Trigonal YSnN2 from first principles

This crystal was modelled from YHfN2 (R-3m) by replacing Hf by Sn.

Our DFT code relaxed the cell in r2SCAN, with our DFT code's soft PAW datasets, plane waves to 500 eV, Gaussian smearing of 0.1 eV. A copy was also relaxed with the hybrid HSE06 (our DFT code) and PBEsol (our DFT code).

Computing times, on virtual CPUs of a shared AMD EPYC server
Method | k-points | One run
r2SCAN (our DFT code) | 14×14×14 | 65 s on 1 CPU
r2SCAN (VASP) | 14×14×14 | not given
PBEsol (our DFT code) | 14×14×14 | 36 s on 1 CPU
MS-PBEl (VASP) | 14×14×14 | not given
r2SCAN+D3(BJ)-ATM (our DFT code) | 14×14×14 | 33 s on 1 CPU
HSE06 (our DFT code) | 11×11×11 | 50 s on 6 CPUs
RPA@r2SCAN (VASP) | n/a | not given
One run is the wall time to compute the 4-atom cell from scratch, at fixed geometry with those k-points, plus any analysis of its bands, orbitals and charges, which differs between methods. The RPA's time for a cell covers about twenty starts of its program, on the primitive cell and several k-meshes, which count as one run.

A machine-learned potential finds that this structure, once disturbed, distorts and gains at least 163 meV per atom. HSE06 tends to make a metal's bands too wide and its moments too large, so a GGA is often nearer to measurement. The density of states is a broadened average over interpolated bands, and can be 20% or more from the value at the Fermi level itself.

The crystal is trigonal (R-3m). Its primitive cell in extended XYZ format, in Å:
4
Lattice="1.7261 2.9897 0 -1.7261 2.9897 0 0 -1.9931 5.6503" pbc="T T T"
N 0 0 4.304
N 0 3.986 1.346
Y 0 0 0
Sn 0 1.993 2.825

At 0 K, r2SCAN finds no imaginary vibration at the zone centre, though the machine-learned potential PET-OMat-S finds it unstable, with imaginary vibration at the zone centre (down to 38i cm⁻¹). The RPA's numerical error is about 5 meV per atom in a crystal with a clear gap and 15 in one without, or at times three times that, so it doesn't resolve smaller differences. In RPA@r2SCAN (VASP), at the r2SCAN geometry, this crystal's formation energy from the elements is −0.513 eV/atom.

Property | Method and value
Formation energy (eV/atom) | r2SCAN gives −0.546, HSE06 gives −0.357, PBEsol gives −0.572
Volume per atom (Å³) | r2SCAN gives 14.58, HSE06 gives 14.39, PBEsol gives 14.31
Bulk modulus (GPa) | HSE06 gives 144, PBEsol gives 139
Density of states at E_F (states/eV per atom) | r2SCAN gives 0.76, HSE06 gives 0.70, PBEsol gives 0.73
Shear modulus (GPa) | HSE06 gives 69, PBEsol gives 68
Debye temperature from elasticity (K) | HSE06 gives 434, PBEsol gives 432

It has no band gap in r2SCAN, and the states at the Fermi level are mainly N p and Sn s. It has none in HSE06 either. In VASP, r2SCAN gives a formation energy of −0.592 eV/atom. LDA in the program VASP disagrees on the formation energy, giving −0.806 eV/atom.